Relaxed structures: TaVIr2Ge2

One point defect at a time was put into TaVIr2Ge2: Ir-on-Ta antisite (site 2 of 4); Ir vacancy (site 6 of 8). The perfect cell has 48 atoms. Its lattice was held, and the atoms relaxed.

TaVIr2Ge2 (Pm), relaxed in HSE06:
{"group": "Pm", "cell": {"a": 8.306, "b": 4.161, "c": 12.457, "beta": 109.45}, "sites": [["Ge", "1a", 0.2468, 0, 0.9975], ["Ge", "1a", 0.499, 0, 0.4966], ["Ge", "1a", 0.751, 0, 0.003], ["Ge", "1a", 0.9936, 0, 0.4932], ["Ge", "1b", 0.1252, 0.5, 0.2514], ["Ge", "1b", 0.3714, 0.5, 0.748], ["Ge", "1b", 0.6217, 0.5, 0.2483], ["Ge", "1b", 0.872, 0.5, 0.7427], ["Ir", "1a", 0.0653, 0, 0.1301], ["Ir", "1a", 0.3044, 0, 0.6241], ["Ir", "1a", 0.5611, 0, 0.1282], ["Ir", "1a", 0.8124, 0, 0.6175], ["Ir", "1b", 0.1814, 0.5, 0.8679], ["Ir", "1b", 0.4399, 0.5, 0.3723], ["Ir", "1b", 0.6872, 0.5, 0.8743], ["Ir", "1b", 0.9282, 0.5, 0.3698], ["Ta", "1a", 0.6235, 0, 0.7468], ["Ta", "1b", 0.0007, 0.5, 0.0005], ["Ta", "1b", 0.2454, 0.5, 0.497], ["Ta", "1b", 0.4967, 0.5, 0.9993], ["V", "1a", 0.1196, 0, 0.7447], ["V", "1a", 0.3754, 0, 0.2504], ["V", "1a", 0.8715, 0, 0.2492], ["V", "1b", 0.7478, 0.5, 0.4948]]}

TaVIr2Ge2 (Pm), relaxed in PBEsol:
{"group": "Pm", "cell": {"a": 8.302, "b": 4.156, "c": 12.45, "beta": 109.47}, "sites": [["Ge", "1a", 0.1261, 0, 0.2511], ["Ge", "1a", 0.3778, 0, 0.7478], ["Ge", "1a", 0.6269, 0, 0.2492], ["Ge", "1a", 0.8695, 0, 0.7425], ["Ge", "1b", 0.2524, 0.5, 0.0032], ["Ge", "1b", 0.5008, 0.5, 0.4935], ["Ge", "1b", 0.7507, 0.5, 0.9978], ["Ge", "1b", 0.9962, 0.5, 0.4959], ["Ir", "1a", 0.1869, 0, 0.8737], ["Ir", "1a", 0.4408, 0, 0.3702], ["Ir", "1a", 0.6871, 0, 0.8688], ["Ir", "1a", 0.9331, 0, 0.3722], ["Ir", "1b", 0.0644, 0.5, 0.1293], ["Ir", "1b", 0.3186, 0.5, 0.6235], ["Ir", "1b", 0.5668, 0.5, 0.1278], ["Ir", "1b", 0.8062, 0.5, 0.6182], ["Ta", "1a", 0.2508, 0, 0.4965], ["Ta", "1a", 0.5026, 0, 0.9994], ["Ta", "1a", 0.9998, 0, 0.0003], ["Ta", "1b", 0.123, 0.5, 0.7462], ["V", "1a", 0.7477, 0, 0.4954], ["V", "1b", 0.377, 0.5, 0.2493], ["V", "1b", 0.6256, 0.5, 0.7454], ["V", "1b", 0.8753, 0.5, 0.2503]]}

TaVIr2Ge2 (Pm), relaxed in r2SCAN:
{"group": "Pm", "cell": {"a": 8.334, "b": 4.172, "c": 12.498, "beta": 109.47}, "sites": [["Ge", "1a", 0.1261, 0, 0.2511], ["Ge", "1a", 0.3775, 0, 0.7479], ["Ge", "1a", 0.6268, 0, 0.2489], ["Ge", "1a", 0.8701, 0, 0.7428], ["Ge", "1b", 0.2522, 0.5, 0.003], ["Ge", "1b", 0.5005, 0.5, 0.4936], ["Ge", "1b", 0.7508, 0.5, 0.9977], ["Ge", "1b", 0.9967, 0.5, 0.4962], ["Ir", "1a", 0.187, 0, 0.8739], ["Ir", "1a", 0.441, 0, 0.3702], ["Ir", "1a", 0.687, 0, 0.8687], ["Ir", "1a", 0.9331, 0, 0.3723], ["Ir", "1b", 0.0645, 0.5, 0.1293], ["Ir", "1b", 0.3187, 0.5, 0.6236], ["Ir", "1b", 0.5667, 0.5, 0.1277], ["Ir", "1b", 0.8061, 0.5, 0.6181], ["Ta", "1a", 0.2511, 0, 0.4967], ["Ta", "1a", 0.5024, 0, 0.9993], ["Ta", "1a", 0.9999, 0, 0.0003], ["Ta", "1b", 0.1233, 0.5, 0.7465], ["V", "1a", 0.7474, 0, 0.4951], ["V", "1b", 0.3773, 0.5, 0.2492], ["V", "1b", 0.6253, 0.5, 0.7451], ["V", "1b", 0.8751, 0.5, 0.2502]]}

A neutral Ir-on-Ta antisite (site 2 of 4) in TaVIr2Ge2 (Pm), 48-atom cell, relaxed in HSE06:
48
Lattice="0 8.3217 0 8.3058 -4.1609 0.0012 -4.1562 0 -11.747" pbc="T T T"
Ge 2.085 -2.081 -11.717
Ge 2.085 2.081 -11.717
Ta -4.149 4.161 -11.743
Ta 0.025 4.161 -11.745
Ta 4.14 4.161 -11.741
Ir -2.082 0 -10.268
Ir -2.06 4.161 -10.257
Ir 2.098 0 -10.196
Ir 2.081 4.161 -10.189
Ge 0.016 0 -8.813
Ta -2.072 2.072 -8.76
Ta -2.072 6.249 -8.76
V 2.085 -2.069 -8.735
Ge 4.159 0 -8.735
V 2.085 2.069 -8.735
Ge 0.03 4.161 -8.748
Ge 4.131 4.161 -8.731
Ir 4.114 -2.077 -7.266
Ir 0.054 2.053 -7.296
Ir 4.114 2.077 -7.266
Ir 0.054 6.269 -7.296
Ge 6.193 -2.052 -5.829
Ir 0.037 0 -5.844
V 4.121 0 -5.824
Ge 2.122 2.11 -5.786
Ge 6.193 2.052 -5.829
Ta 0.021 4.161 -5.816
V 4.171 4.161 -5.826
Ge 2.122 6.211 -5.786
Ir 2.096 0 -4.377
Ir 6.198 0 -4.354
Ir 6.237 4.161 -4.415
Ir 2.13 4.161 -4.327
V 6.24 -2.083 -2.951
V 6.24 2.083 -2.951
Ge 0 0 -2.936
Ge 4.133 0 -2.945
V 2.09 2.077 -2.934
Ge 0.004 4.161 -2.933
Ge 4.215 4.161 -2.947
V 2.09 6.245 -2.934
Ir 4.179 -2.082 -1.518
Ir -0.001 2.081 -1.521
Ir 4.179 2.082 -1.518
Ir -0.001 6.24 -1.521
Ta 4.176 0 -0.008
Ge 2.089 2.08 -0.035
Ge 2.089 6.241 -0.035

A neutral Ir-on-Ta antisite (site 2 of 4) in TaVIr2Ge2 (Pm), 48-atom cell, relaxed in PBEsol:
48
Lattice="0 8.3119 0 8.3018 -4.1559 -0.0006 -4.1516 0 -11.7377" pbc="T T T"
Ge 2.085 -2.08 -11.712
Ge 2.085 2.08 -11.712
Ta -4.143 4.156 -11.732
Ta 4.14 4.156 -11.726
Ir -2.077 0 -10.255
Ir 2.1 0 -10.201
Ir -2.052 4.156 -10.242
Ir 2.077 4.156 -10.186
Ge 0.031 0 -8.808
V 2.086 -2.067 -8.736
Ge 4.15 0 -8.73
Ta -2.066 2.071 -8.747
V 2.086 2.067 -8.736
Ge 0.038 4.156 -8.731
Ge 4.124 4.156 -8.724
Ta -2.066 6.241 -8.747
Ir 4.121 -2.075 -7.276
Ir 0.049 2.041 -7.277
Ir 4.121 2.075 -7.276
Ir 0.049 6.271 -7.277
Ge 6.175 -2.044 -5.819
Ir 0.033 0 -5.824
V 4.122 0 -5.826
Ge 6.175 2.044 -5.819
Ge 2.139 2.114 -5.789
Ta 0.02 4.156 -5.807
V 4.177 4.156 -5.828
Ge 2.139 6.197 -5.789
Ir 2.077 0 -4.386
Ir 6.248 4.156 -4.416
Ir 6.206 0 -4.35
Ir 2.119 4.156 -4.326
V 6.24 -2.083 -2.952
Ge 4.127 0 -2.957
V 6.24 2.083 -2.952
Ge 4.213 4.156 -2.957
Ge 0 0 -2.921
V 2.087 2.073 -2.937
Ge 0.005 4.156 -2.924
V 2.087 6.239 -2.937
Ir 4.177 -2.08 -1.516
Ir 0 2.077 -1.509
Ir 4.177 2.08 -1.516
Ir 0 6.235 -1.509
Ta 4.174 0 -0.014
Ge 2.09 2.078 -0.037
Ta 4.18 4.156 0
Ge 2.09 6.233 -0.037

A neutral Ir-on-Ta antisite (site 2 of 4) in TaVIr2Ge2 (Pm), 48-atom cell, relaxed in r2SCAN:
48
Lattice="0 8.3438 0 8.334 -4.1719 -0.0008 -4.1674 0 -11.7831" pbc="T T T"
Ge 2.094 -2.087 -11.758
Ge 2.094 2.087 -11.758
Ta -4.158 4.172 -11.777
Ta 4.157 4.172 -11.774
Ir -2.085 0 -10.295
Ir -2.061 4.172 -10.284
Ir 2.107 0 -10.239
Ir 2.087 4.172 -10.227
V 2.094 -2.075 -8.768
Ge 0.027 0 -8.842
Ge 4.169 0 -8.766
Ta -2.075 2.078 -8.783
V 2.094 2.075 -8.768
Ge 0.036 4.172 -8.769
Ge 4.143 4.172 -8.761
Ta -2.075 6.265 -8.783
Ir 4.136 -2.083 -7.301
Ir 0.049 2.054 -7.31
Ir 4.136 2.083 -7.301
Ir 0.049 6.29 -7.31
Ir 0.035 0 -5.852
Ge 6.203 -2.054 -5.844
V 4.138 0 -5.848
Ge 2.143 2.12 -5.811
Ge 6.203 2.054 -5.844
Ta 0.02 4.172 -5.832
V 4.191 4.172 -5.85
Ge 2.143 6.223 -5.811
Ir 2.093 0 -4.398
Ir 6.228 0 -4.369
Ir 6.267 4.172 -4.43
Ir 2.129 4.172 -4.345
V 6.264 -2.09 -2.962
Ge 4.146 0 -2.964
V 6.264 2.09 -2.962
Ge 4.228 4.172 -2.965
Ge 0.001 0 -2.936
V 2.095 2.082 -2.948
Ge 0.005 4.172 -2.937
V 2.095 6.262 -2.948
Ir 4.192 -2.087 -1.52
Ir 0 2.085 -1.516
Ir 4.192 2.087 -1.52
Ir 0 6.258 -1.516
Ta 4.189 0 -0.012
Ge 2.097 2.086 -0.035
Ta 4.194 4.172 0.001
Ge 2.097 6.258 -0.035

A neutral Ir vacancy (site 6 of 8) in TaVIr2Ge2 (Pm), 48-atom cell, spin-polarized, relaxed in HSE06:
47
Lattice="0 8.3217 0 8.3058 -4.1609 0.0012 -4.1562 0 -11.747" pbc="T T T"
Ge 2.088 -2.08 -11.727
Ta -4.145 0.002 -11.733
Ta 0.018 0.002 -11.732
Ge 2.093 2.08 -11.707
Ta -4.145 4.159 -11.733
Ta 0.018 4.159 -11.732
Ir -2.065 0.025 -10.224
Ir 2.096 -0.025 -10.203
Ir -2.065 4.136 -10.224
Ir 2.096 4.186 -10.203
V 2.104 -2.08 -8.735
Ge 0.031 0.049 -8.73
Ge 4.15 -0.006 -8.718
V 2.016 2.08 -8.686
Ge 0.031 4.112 -8.73
Ge 4.15 4.167 -8.718
Ta -2.085 6.241 -8.745
Ta -1.902 2.08 -8.604
Ir 4.137 -2.08 -7.264
Ir 0.05 6.241 -7.302
Ir 4.14 2.08 -7.223
Ta -0.007 0.189 -5.974
Ta -0.007 3.972 -5.974
Ge 6.211 -2.08 -5.825
V 4.139 0.009 -5.824
Ge 2.028 2.08 -5.845
V 4.139 4.152 -5.824
Ge -2.046 6.241 -5.826
Ge 2.077 6.241 -5.811
Ir 2.099 0.008 -4.382
Ir 6.214 -0.002 -4.391
Ir 2.099 4.153 -4.382
Ir 6.214 4.163 -4.391
Ge 0.004 -0.003 -2.975
V 6.23 2.08 -2.953
Ge 0.004 4.164 -2.975
V 2.09 6.241 -2.956
V 6.231 -2.08 -2.935
Ge 4.158 -0.001 -2.943
V 2.088 2.08 -2.938
Ge 4.158 4.162 -2.943
Ir 4.168 -2.08 -1.511
Ir 0.003 2.08 -1.529
Ir 4.176 2.08 -1.511
Ir 0.005 6.241 -1.527
Ge 2.09 2.08 -0.01
Ge 2.084 6.241 -0.009

A neutral Ir vacancy (site 6 of 8) in TaVIr2Ge2 (Pm), 48-atom cell, spin-polarized, relaxed in PBEsol:
47
Lattice="0 8.3119 0 8.3018 -4.1559 -0.0006 -4.1516 0 -11.7377" pbc="T T T"
Ge 2.093 -2.078 -11.691
Ta -4.142 0 -11.717
Ta 0.026 0.007 -11.721
Ge 2.092 2.078 -11.709
Ta 0.026 4.149 -11.721
Ta -4.142 4.156 -11.717
Ir -2.054 0.026 -10.207
Ir 2.094 0.014 -10.171
Ir -2.054 4.13 -10.207
Ir 2.094 4.142 -10.171
V 2.111 -2.078 -8.721
Ge 4.149 -0.011 -8.711
Ge 0.047 0.066 -8.713
Ge 0.047 4.09 -8.713
Ge 4.149 4.167 -8.711
Ta -2.082 6.234 -8.733
Ta -1.887 2.078 -8.595
V 1.954 2.078 -8.642
Ir 4.152 -2.078 -7.269
Ir 4.102 2.078 -7.267
Ir 0.048 6.234 -7.297
Ta -0.002 0.186 -5.968
Ta -0.002 3.97 -5.968
Ge 2.026 2.078 -5.872
Ge 2.096 -2.078 -5.814
Ge 6.229 -2.078 -5.831
V 4.142 0.006 -5.831
Ge 6.224 2.078 -5.836
V 4.142 4.15 -5.831
Ir 2.09 0.013 -4.394
Ir 6.219 -0.001 -4.403
Ir 2.09 4.143 -4.394
Ir 6.219 4.157 -4.403
Ge 0.003 -0.002 -2.968
Ge 4.157 -0.002 -2.955
V 6.231 2.078 -2.961
Ge 0.003 4.158 -2.968
Ge 4.157 4.158 -2.955
V 2.092 6.234 -2.956
V 6.234 -2.078 -2.94
V 2.081 2.078 -2.947
Ir 4.175 -2.078 -1.497
Ir -0.001 2.078 -1.508
Ir 4.172 2.078 -1.507
Ir 0.01 6.234 -1.512
Ge 2.09 2.078 -0.016
Ge 2.088 6.234 -0.009

A neutral Ir vacancy (site 6 of 8) in TaVIr2Ge2 (Pm), 48-atom cell, spin-polarized, relaxed in r2SCAN:
47
Lattice="0 8.3438 0 8.334 -4.1719 -0.0008 -4.1674 0 -11.7831" pbc="T T T"
Ge 2.098 -2.086 -11.763
Ta -4.158 0.001 -11.765
Ta 0.02 0.002 -11.767
Ta -4.158 4.171 -11.765
Ta 0.02 4.17 -11.767
Ge 2.102 2.086 -11.745
Ir -2.069 0.025 -10.251
Ir -2.069 4.147 -10.251
Ir 2.104 -0.02 -10.238
Ir 2.104 4.192 -10.238
V 2.11 -2.086 -8.765
Ta -2.089 6.258 -8.768
Ge 4.161 -0.004 -8.747
Ge 0.04 0.067 -8.744
V 2.04 2.086 -8.724
Ge 0.04 4.105 -8.744
Ge 4.161 4.176 -8.747
Ta -1.907 2.086 -8.631
Ir 4.161 -2.086 -7.295
Ir 4.153 2.086 -7.26
Ir 0.046 6.258 -7.32
Ta -0.006 0.185 -5.987
Ta -0.006 3.987 -5.987
Ge 6.246 -2.086 -5.852
Ge 2.025 2.086 -5.883
V 4.157 0.008 -5.847
V 4.157 4.164 -5.847
Ge -2.063 6.258 -5.843
Ge 2.096 6.258 -5.838
Ir 2.1 0.008 -4.403
Ir 6.241 -0.003 -4.409
Ir 2.1 4.164 -4.403
Ir 6.241 4.175 -4.409
Ge 0.005 -0.001 -2.981
Ge 4.172 -0.001 -2.96
V 2.093 2.086 -2.952
V 6.254 2.086 -2.963
Ge 0.005 4.173 -2.981
Ge 4.172 4.173 -2.96
V 2.096 6.258 -2.967
V 6.254 -2.086 -2.946
Ir 4.181 -2.086 -1.51
Ir 0.003 2.086 -1.523
Ir 4.189 2.086 -1.511
Ir 0.005 6.258 -1.523
Ge 2.098 2.086 -0.011
Ge 2.091 6.258 -0.008
